Mg6LaZr (P4/mmm)

Mg6LaZr was modelled from Mg6LaSc (P4/mmm) by replacing Sc by Zr.

Method
r2SCAN: meta-GGA DFT (our DFT code), gave the structure
HSE06: hybrid DFT (our DFT code), at the r2SCAN geometry
PBEsol: plane-wave DFT (our DFT code), relaxed for itself

Computing times, on virtual CPUs of a shared AMD EPYC server
Method | k-points | One run
r2SCAN (our DFT code) | 7×7×5 | 39 s on 1 CPU
PBEsol (our DFT code) | 7×7×5 | 18 s on 1 CPU
r2SCAN-L (VASP) | 7×7×5 | not given
TPSS (VASP) | 7×7×5 | not given
HSE06 (our DFT code) | 6×6×4 | 40 s on 4 CPUs
HISS (our DFT code) | 6×6×4 | 45 s on 4 CPUs
One run is the wall time to compute the 8-atom cell from scratch, at fixed geometry with those k-points, plus any analysis of its bands, orbitals and charges, which differs between methods.

The resistivity is only the part that phonons cause in a perfect, ordered crystal, by the Boltzmann equation with harmonic phonons and no thermal expansion. In tests, half of 74 compounds measured 1.1 to 2 times r2SCAN's value, or 1.2 to 2.1 times PBEsol's, in part from their defects. A quarter measured more, carbides often several times as much, and a few about a third less than was computed. The mean over directions is the inverse of the mean conductivity, and is near a polycrystal's value. HSE06 tends to make a metal's bands too wide and its moments too large, so a GGA is often nearer to measurement. The density of states is a broadened average over interpolated bands, and can be 20% or more from the value at the Fermi level itself.

Structure
The crystal is tetragonal (P4/mmm). Its primitive cell in POSCAR format:
Mg6LaZr
1.0
5.1702 0 0
0 5.1702 0
0 0 7.2049
Mg Zr La
6 1 1
Direct
0 0 0.5
0.5 0.5 0
0 0.5 0.2727
0 0.5 0.7273
0.5 0 0.2727
0.5 0 0.7273
0.5 0.5 0.5
0 0 0

Stability
At 0 K, r2SCAN finds no imaginary vibration in a supercell of 64 atoms.

Properties
Property | r2SCAN | HSE06 | PBEsol
Formation energy (eV/atom) | −0.007 | n/a | 0.010
Volume per atom (Å³) | 24.07 | n/a | 23.48
Resistivity from phonons at 300 K (mean over directions), in μΩ cm | 35.9 | n/a | 35.9
Bulk modulus (GPa) | n/a | n/a | 45
Density of states at E_F (states/eV per atom) | 0.55 | 0.48 | 0.59
Shear modulus (GPa) | n/a | n/a | 30

It has no band gap in r2SCAN. It has none in HSE06 or HISS either.